Relaxed structures: Li3Ni3AgO8

Hydrostatic pressure was applied to Li3Ni3AgO8. The atoms and the lattice relaxed at each pressure.

Li3Ni3AgO8 (R-3m), at 5 GPa, spin-polarized, relaxed in PBEsol (VASP):
{"group": "R-3m", "cell": {"a": 5.786, "c": 13.756}, "sites": [["Ag", "3a", 0, 0, 0], ["Li", "9d", 0, 0.5, 0.5], ["Ni", "9e", 0, 0.5, 0], ["O", "6c", 0, 0, 0.2484], ["O", "18h", 0.0331, 0.5166, 0.2609]]}

Li3Ni3AgO8 (R-3m), at 10 GPa, spin-polarized, relaxed in PBEsol (VASP):
{"group": "R-3m", "cell": {"a": 5.742, "c": 13.432}, "sites": [["Ag", "3a", 0, 0, 0], ["Li", "9d", 0, 0.5, 0.5], ["Ni", "9e", 0, 0.5, 0], ["O", "6c", 0, 0, 0.2478], ["O", "18h", 0.033, 0.5165, 0.2585]]}

Li3Ni3AgO8 (R-3m), at 15 GPa, spin-polarized, relaxed in PBEsol (VASP):
{"group": "R-3m", "cell": {"a": 5.704, "c": 13.172}, "sites": [["Ag", "3a", 0, 0, 0], ["Li", "9d", 0, 0.5, 0.5], ["Ni", "9e", 0, 0.5, 0], ["O", "6c", 0, 0, 0.2472], ["O", "18h", 0.033, 0.5165, 0.2567]]}
